Relaxed structures: CaMgF4

Films of CaMgF4 were cut with (001), (010) or (110) faces. Each has the bulk's composition, and bare surfaces. Indices refer to the conventional cell of the ordered crystal (C2/c). The in-plane lattice was held at the bulk's, and all atoms relaxed.

CaMgF4 (C2/c), relaxed in HSE06:
{"group": "C2/c", "cell": {"a": 6.95, "b": 10.933, "c": 5.095, "beta": 129.58}, "sites": [["Ca", "4e", 0, 0.1386, 0.75], ["F", "8f", 0.1494, 0.2924, 0.149], ["F", "8f", 0.2375, 0.4706, 0.7334], ["Mg", "4e", 0, 0.412, 0.25]]}

CaMgF4 (C2/c), relaxed in r2SCAN+D4:
{"group": "C2/c", "cell": {"a": 6.896, "b": 10.811, "c": 5.074, "beta": 129.52}, "sites": [["Ca", "4e", 0, 0.1373, 0.75], ["F", "8f", 0.1501, 0.2902, 0.1504], ["F", "8f", 0.2381, 0.4712, 0.7336], ["Mg", "4e", 0, 0.4114, 0.25]]}

The (001) surface of CaMgF4 (C2/c), 7.8 Å film, relaxed in HSE06:
24
Lattice="6.4758 -0.0123 0 -2.7374 5.8688 0 0 0 19.6553" pbc="T T F"
F 0.584 5.039 6.305
F 0.409 0.384 6.897
Ca 0.154 2.954 6.981
F 2.411 3.508 7.005
F 4.714 1.635 7.114
Mg 2.261 5.552 7.055
F -1.224 4.043 8.412
Mg 1.115 0.045 8.747
Ca 3.495 2.637 8.777
F 0.889 2.085 8.916
F 2.878 5.207 8.9
F 3.004 0.436 9.129
F 5.008 1.958 10.526
F 0.647 0.321 10.74
F 2.396 3.056 10.755
Mg 0.421 2.362 10.908
Ca 1.779 5.626 10.878
F 0.023 4.232 11.244
F 3.297 0.759 12.541
Mg 3.013 2.71 12.6
F 2.864 4.755 12.65
Ca -1.355 5.321 12.674
F 1.127 2.023 12.758
F 4.69 3.224 13.35

The (001) surface of CaMgF4 (C2/c), 7.8 Å film, relaxed in PBEsol:
24
Lattice="6.4278 0 0 -2.7061 5.8304 0 0 0 19.6553" pbc="T T F"
F 0.509 4.999 6.352
F 0.38 0.394 6.907
Ca 0.139 2.907 6.993
F 2.373 3.484 7
F 4.639 1.648 7.113
Mg 2.2 5.524 7.086
F -1.198 3.98 8.436
Mg 1.121 0.03 8.742
Ca 3.447 2.637 8.778
F 0.903 2.074 8.918
F 2.876 5.148 8.91
F 3.018 0.427 9.116
F 4.939 1.968 10.54
F 0.626 0.321 10.737
F 2.375 3.078 10.746
Mg 0.409 2.365 10.913
Ca 1.804 5.589 10.877
F 0.021 4.246 11.219
F 3.318 0.748 12.542
Mg 3.051 2.702 12.569
F 1.149 2.002 12.748
F 2.878 4.742 12.655
Ca -1.316 5.319 12.662
F 4.742 3.227 13.303

The (001) surface of CaMgF4 (C2/c), 7.8 Å film, relaxed in r2SCAN:
24
Lattice="6.4278 -0.0057 0 -2.7112 5.8281 0 0 0 19.6553" pbc="T T F"
F 0.522 5.019 6.36
F 0.398 0.391 6.911
Ca 0.144 2.909 6.98
F 2.391 3.488 6.975
F 4.65 1.629 7.124
Mg 2.219 5.515 7.075
F -1.196 3.99 8.434
Mg 1.121 0.031 8.75
Ca 3.445 2.635 8.781
F 0.909 2.075 8.92
F 2.872 5.141 8.898
F 3.006 0.422 9.136
F 4.949 1.965 10.519
F 0.618 0.317 10.736
F 2.372 3.074 10.757
Mg 0.406 2.361 10.906
Ca 1.799 5.58 10.874
F 0.012 4.23 11.221
F 3.305 0.757 12.531
Mg 3.025 2.699 12.58
F 1.129 2.001 12.744
F 2.853 4.726 12.68
Ca -1.328 5.311 12.675
F 4.722 3.196 13.295

The (001) surface of CaMgF4 (C2/c), 7.8 Å film, relaxed in r2SCAN+D4:
24
Lattice="6.4122 -0.0024 0 -2.7017 5.8153 0 0 0 19.6553" pbc="T T F"
F 0.513 5.013 6.367
F 0.399 0.389 6.914
Ca 0.144 2.9 6.98
F 2.387 3.482 6.972
F 4.635 1.63 7.125
Mg 2.212 5.506 7.079
F -1.186 3.977 8.441
Mg 1.121 0.029 8.752
Ca 3.435 2.633 8.783
F 0.91 2.072 8.921
F 2.869 5.128 8.898
F 3.004 0.42 9.135
F 4.933 1.966 10.52
F 0.614 0.316 10.735
F 2.366 3.074 10.757
Mg 0.403 2.359 10.904
Ca 1.8 5.568 10.873
F 0.009 4.227 11.214
F 3.302 0.756 12.531
Mg 3.023 2.696 12.576
F 1.126 1.999 12.741
F 2.848 4.719 12.683
Ca -1.321 5.303 12.676
F 4.722 3.188 13.289

The (010) surface of CaMgF4 (C2/c), 10.8 Å film, relaxed in HSE06:
24
Lattice="5.3989 0.0048 0 -0.6367 5.0544 0 0 0 22.9677" pbc="T T F"
F 3.799 2.751 6.421
F 0.645 4.835 6.421
Ca 2.54 1.266 7.352
Mg -0.477 3.791 7.494
F 4.29 0.029 8.233
F 0.791 2.503 8.233
F 1.423 0.114 9.126
F 3.657 2.418 9.126
Mg -0.159 1.264 9.618
Ca 2.222 3.793 10.314
F 0.463 2.553 10.92
F 3.98 5.034 10.92
F 3.163 2.555 12.048
F 1.281 5.031 12.048
Ca -0.477 3.791 12.654
Mg 2.54 1.266 13.349
F 4.123 0.116 13.842
F 0.958 2.415 13.842
F 1.59 0.027 14.734
F 3.491 2.505 14.734
Mg 2.222 3.793 15.474
Ca -0.159 1.264 15.616
F 1.1 2.749 16.546
F 3.344 4.838 16.546

The (010) surface of CaMgF4 (C2/c), 10.8 Å film, relaxed in PBEsol:
24
Lattice="5.3628 0 0 -0.6368 5.0508 0 0 0 22.9677" pbc="T T F"
F 3.806 2.737 6.494
F 0.601 4.84 6.494
Ca 2.522 1.263 7.375
Mg -0.478 3.788 7.641
F 4.182 0.024 8.333
F 0.862 2.502 8.333
F 1.349 0.055 9.133
F 3.695 2.47 9.133
Mg -0.159 1.263 9.687
Ca 2.204 3.788 10.294
F 0.486 2.543 10.989
F 3.921 5.033 10.989
F 3.168 2.543 11.979
F 1.24 5.033 11.979
Ca -0.478 3.788 12.674
Mg 2.522 1.263 13.28
F 4.031 0.055 13.835
F 1.014 2.47 13.835
F 1.501 0.024 14.634
F 3.544 2.502 14.634
Mg 2.204 3.788 15.327
Ca -0.159 1.263 15.593
F 1.125 2.737 16.474
F 3.283 4.84 16.474

The (010) surface of CaMgF4 (C2/c), 10.8 Å film, relaxed in r2SCAN:
24
Lattice="5.3728 -0.0057 0 -0.6434 5.0401 0 0 0 22.9677" pbc="T T F"
F 3.828 2.744 6.509
F 0.58 4.81 6.509
Ca 2.526 1.257 7.362
Mg -0.483 3.78 7.682
F 4.178 0.016 8.352
F 0.873 2.499 8.352
F 1.326 0.046 9.132
F 3.725 2.468 9.132
Mg -0.161 1.26 9.696
Ca 2.204 3.777 10.284
F 0.482 2.528 10.997
F 3.926 5.027 10.997
F 3.168 2.525 11.971
F 1.239 5.03 11.971
Ca -0.483 3.78 12.684
Mg 2.526 1.257 13.272
F 4.013 0.044 13.835
F 1.038 2.471 13.835
F 1.492 0.018 14.616
F 3.56 2.496 14.616
Mg 2.204 3.777 15.286
Ca -0.161 1.26 15.606
F 1.141 2.747 16.459
F 3.267 4.807 16.459

The (110) surface of CaMgF4 (C2/c), 9.6 Å film, relaxed in HSE06:
24
Lattice="5.0943 -0.0003 0 -2.2118 6.0864 0 0 0 21.2348" pbc="T T F"
F 2.702 3.32 6.193
Ca -0.95 4.895 6.782
F 0.344 0.898 7.029
F 2.836 0.42 7.065
Mg 1.787 2.174 7.435
F 0.399 3.502 7.832
Mg 4.132 0.431 8.59
F 3.058 4.904 8.64
F 2.911 2.135 9.04
F 0.207 1.453 9.747
F 0.608 5.665 9.74
Ca -0.549 3.676 10.026
Ca 1.891 1.054 11.209
F 1.135 3.276 11.488
F -1.478 5.151 11.495
F 3.526 2.594 12.195
Mg 2.305 4.298 12.644
F 1.167 5.911 12.595
F 0.943 1.228 13.403
Mg -0.445 2.555 13.799
F 0.998 3.831 14.206
F -1.494 4.309 14.17
Ca 0.081 5.92 14.453
F 3.734 1.409 15.042

The (110) surface of CaMgF4 (C2/c), 9.6 Å film, relaxed in PBEsol:
24
Lattice="5.0908 0 0 -2.21 6.0359 0 0 0 21.2348" pbc="T T F"
F 2.612 3.19 6.32
Ca -1.057 4.788 6.775
F 0.222 0.83 6.976
F 2.704 0.353 7.199
Mg 1.662 2.073 7.604
F 0.331 3.498 7.86
Mg 4.112 0.406 8.605
F 3.047 4.835 8.67
F 2.965 2.091 9.143
F 0.389 1.488 9.56
F 0.674 5.57 9.843
Ca -0.558 3.656 10.02
Ca 1.9 1.034 11.215
F -1.542 5.156 11.392
F 0.952 3.202 11.675
F 3.467 2.599 12.092
Mg 2.32 4.285 12.63
F 1.176 5.891 12.565
F 1.011 1.192 13.375
Mg -0.32 2.617 13.631
F -1.362 4.337 14.036
F 1.12 3.86 14.258
Ca 0.188 5.938 14.46
F 3.821 1.501 14.914

The (110) surface of CaMgF4 (C2/c), 9.6 Å film, relaxed in r2SCAN:
24
Lattice="5.081 0.0034 0 -2.2017 6.039 0 0 0 21.2348" pbc="T T F"
F 2.598 3.161 6.329
Ca -1.057 4.781 6.751
F 0.209 0.836 6.972
F 2.688 0.345 7.217
Mg 1.646 2.06 7.618
F 0.336 3.496 7.858
Mg 4.102 0.406 8.603
F 3.037 4.844 8.658
F 2.96 2.089 9.142
F 0.396 1.482 9.544
F 0.691 5.572 9.847
Ca -0.562 3.658 10.015
Ca 1.904 1.037 11.219
F -1.551 5.162 11.388
F 0.947 3.213 11.691
F 3.463 2.609 12.093
Mg 2.321 4.293 12.631
F 1.184 5.893 12.576
F 1.006 1.198 13.376
Mg -0.304 2.635 13.617
F -1.346 4.349 14.018
F 1.134 3.859 14.263
Ca 0.198 5.953 14.484
F 3.825 1.537 14.906

The (110) surface of CaMgF4 (C2/c), 9.6 Å film, relaxed in r2SCAN+D4:
24
Lattice="5.0745 0.0033 0 -2.199 6.0234 0 0 0 21.2348" pbc="T T F"
F 2.594 3.148 6.326
Ca -1.055 4.765 6.753
F 0.208 0.833 6.978
F 2.687 0.34 7.221
Mg 1.646 2.054 7.62
F 0.337 3.487 7.864
Mg 4.097 0.399 8.609
F 3.031 4.822 8.659
F 2.953 2.082 9.145
F 0.39 1.473 9.552
F 0.691 5.553 9.852
Ca -0.562 3.646 10.017
Ca 1.902 1.037 11.218
F -1.549 5.152 11.383
F 0.951 3.209 11.683
F 3.462 2.603 12.09
Mg 2.318 4.287 12.626
F 1.185 5.887 12.576
F 1.003 1.195 13.371
Mg -0.306 2.629 13.615
F -1.346 4.342 14.014
F 1.132 3.85 14.257
Ca 0.197 5.94 14.482
F 3.821 1.537 14.908
